Relaxed structures: Hf2IrPtSi2

One point defect at a time was put into Hf2IrPtSi2: Si vacancy (site 2 of 2); Si-on-Ir antisite; Si interstitial. The perfect cell has 24 atoms. Its lattice was held, and the atoms relaxed.

Hf2IrPtSi2 (Pmc21), relaxed in r2SCAN (VASP):
{"group": "Pmc2_1", "cell": {"a": 3.889, "b": 7.468, "c": 6.524}, "sites": [["Hf", "2a", 0, 0.4265, 0.4753], ["Hf", "2b", 0.5, 0.0713, 0.5212], ["Ir", "2a", 0, 0.1874, 0.8542], ["Pt", "2b", 0.5, 0.319, 0.1525], ["Si", "2a", 0, 0.1232, 0.2292], ["Si", "2b", 0.5, 0.3646, 0.7676]]}

A neutral Si vacancy (site 2 of 2) in Hf2IrPtSi2 (Pmc21), 24-atom cell, relaxed in r2SCAN (VASP):
23
Lattice="3.8886 0 6.5242 -3.8886 0 6.5242 -3.8886 -7.4676 0" pbc="T T T"
Si -3.875 -6.53 1.492
Si -1.944 -2.734 1.759
Ir 0.006 -1.395 2.268
Hf -3.895 -4.263 3.18
Hf -1.944 -6.909 3.505
Pt -1.944 -2.401 4.227
Si -0.003 -0.934 4.728
Ir -3.798 -6.042 5.5
Ir -0.09 -6.042 5.5
Hf -3.694 -3.264 6.293
Hf -0.194 -3.264 6.293
Hf -1.944 -0.48 6.633
Hf 1.944 -0.506 6.659
Pt -5.833 -5.053 7.607
Pt -1.944 -5.106 7.577
Si -3.902 -6.53 8.016
Si -1.944 -2.714 8.269
Ir -0.006 -1.395 8.792
Hf -3.883 -4.263 9.704
Hf -1.944 -6.948 9.9
Pt -1.944 -2.395 10.798
Si 0.003 -0.934 11.253
Si -1.944 -4.775 11.624

A neutral Si vacancy (site 2 of 2) in Hf2IrPtSi2 (Pmc21), 24-atom cell, relaxed in PBEsol (VASP):
23
Lattice="3.8757 0 6.4928 -3.8757 0 6.4928 -3.8757 -7.4355 0" pbc="T T T"
Si -3.866 -6.504 1.49
Si -1.938 -2.725 1.736
Ir 0.009 -1.393 2.263
Hf -3.869 -4.249 3.17
Hf -1.938 -6.874 3.489
Pt -1.938 -2.377 4.203
Si -0.002 -0.927 4.711
Ir -3.779 -6.007 5.476
Ir -0.097 -6.007 5.476
Hf -3.694 -3.247 6.269
Hf -0.181 -3.247 6.269
Hf -1.938 -0.476 6.603
Hf 1.938 -0.51 6.631
Pt -1.938 -5.091 7.517
Pt -5.814 -5.045 7.559
Si -3.885 -6.504 7.982
Si -1.938 -2.716 8.232
Ir -0.009 -1.393 8.755
Hf -3.882 -4.249 9.663
Hf -1.938 -6.917 9.852
Pt -1.938 -2.379 10.735
Si 0.002 -0.927 11.204
Si -1.938 -4.747 11.564

A neutral Si-on-Ir antisite in Hf2IrPtSi2 (Pmc21), 24-atom cell, relaxed in r2SCAN (VASP) (doubtful: the result may have an error that comes from the set-up or the analysis):
24
Lattice="3.8886 0 6.5242 -3.8886 0 6.5242 -3.8886 -7.4676 0" pbc="T T T"
Si -3.889 -6.412 1.405
Si -1.948 -2.74 1.816
Si 0 -1.218 2.02
Hf -3.889 -4.294 3.137
Hf -2.015 -6.974 3.371
Pt -1.974 -2.414 4.329
Si 0 -0.972 4.74
Si -1.987 -4.777 5.003
Ir 0 -6.036 5.508
Ir -3.889 -6.119 5.616
Hf 0 -3.212 6.347
Hf -3.889 -3.142 6.483
Hf -1.955 -0.526 6.671
Hf 1.955 -0.526 6.671
Pt -5.813 -5.066 7.513
Pt -1.964 -5.066 7.513
Si -3.889 -6.569 8.045
Si -1.94 -2.74 8.34
Ir 0 -1.411 8.859
Hf -3.889 -4.317 9.64
Hf -1.873 -6.974 9.895
Pt -1.915 -2.414 10.853
Si 0 -0.911 11.279
Si -1.902 -4.777 11.527

A neutral Si-on-Ir antisite in Hf2IrPtSi2 (Pmc21), 24-atom cell, relaxed in PBEsol (VASP) (doubtful: the result may have an error that comes from the set-up or the analysis):
24
Lattice="3.8757 0 6.4928 -3.8757 0 6.4928 -3.8757 -7.4355 0" pbc="T T T"
Si -3.876 -6.393 1.408
Si -1.947 -2.741 1.797
Si 0 -1.234 2.033
Hf -3.876 -4.274 3.116
Hf -2.003 -6.941 3.362
Pt -1.967 -2.391 4.296
Si 0 -0.962 4.721
Si -1.977 -4.746 4.975
Ir 0 -6.005 5.488
Ir -3.876 -6.083 5.588
Hf 0 -3.197 6.315
Hf -3.876 -3.137 6.44
Hf -1.943 -0.524 6.642
Hf 1.943 -0.524 6.642
Pt -5.791 -5.057 7.471
Pt -1.96 -5.057 7.471
Si -3.876 -6.541 8.013
Si -1.929 -2.741 8.289
Ir 0 -1.407 8.82
Hf -3.876 -4.293 9.593
Hf -1.873 -6.941 9.855
Pt -1.908 -2.391 10.789
Si 0 -0.901 11.234
Si -1.898 -4.746 11.468

A neutral Si interstitial in Hf2IrPtSi2 (Pmc21), 24-atom cell, relaxed in r2SCAN (VASP):
25
Lattice="3.8886 0 6.5242 -3.8886 0 6.5242 -3.8886 -7.4676 0" pbc="T T T"
Si -3.889 -6.436 1.643
Si -1.927 -2.779 1.712
Ir 0 -1.415 2.313
Hf -3.889 -4.284 3.146
Hf -1.94 -6.922 3.441
Pt -1.948 -2.408 4.223
Si 0 -1.003 4.586
Si -1.983 -4.759 4.994
Ir 0 -6.02 5.517
Ir -3.889 -6.185 5.608
Hf 0 -3.263 6.331
Hf -3.889 -3.25 6.358
Hf -2.358 -0.559 6.688
Hf 2.358 -0.559 6.688
Si 0 -0.787 6.759
Pt -5.845 -5.113 7.503
Pt -1.932 -5.113 7.503
Si -3.889 -6.399 8.136
Si -1.961 -2.779 8.236
Ir 0 -1.449 8.889
Hf -3.889 -4.249 9.671
Hf -1.949 -6.922 9.965
Pt -1.941 -2.408 10.747
Si 0 -0.967 11.203
Si -1.906 -4.759 11.519

A neutral Si interstitial in Hf2IrPtSi2 (Pmc21), 24-atom cell, relaxed in PBEsol (VASP):
25
Lattice="3.8757 0 6.4928 -3.8757 0 6.4928 -3.8757 -7.4355 0" pbc="T T T"
Si -3.876 -6.413 1.643
Si -1.926 -2.772 1.699
Ir 0 -1.423 2.295
Hf -3.876 -4.264 3.129
Hf -1.932 -6.895 3.425
Pt -1.943 -2.389 4.201
Si 0 -0.992 4.558
Si -1.978 -4.732 4.967
Ir 0 -5.989 5.493
Ir -3.876 -6.155 5.587
Hf 0 -3.256 6.296
Hf -3.876 -3.235 6.322
Si 0 -0.795 6.73
Hf -2.348 -0.549 6.66
Hf 2.348 -0.549 6.66
Pt -5.827 -5.1 7.461
Pt -1.924 -5.1 7.461
Si -3.876 -6.371 8.105
Si -1.95 -2.772 8.192
Ir 0 -1.45 8.857
Hf -3.876 -4.227 9.623
Hf -1.944 -6.895 9.918
Pt -1.932 -2.389 10.693
Si 0 -0.953 11.158
Si -1.898 -4.732 11.46
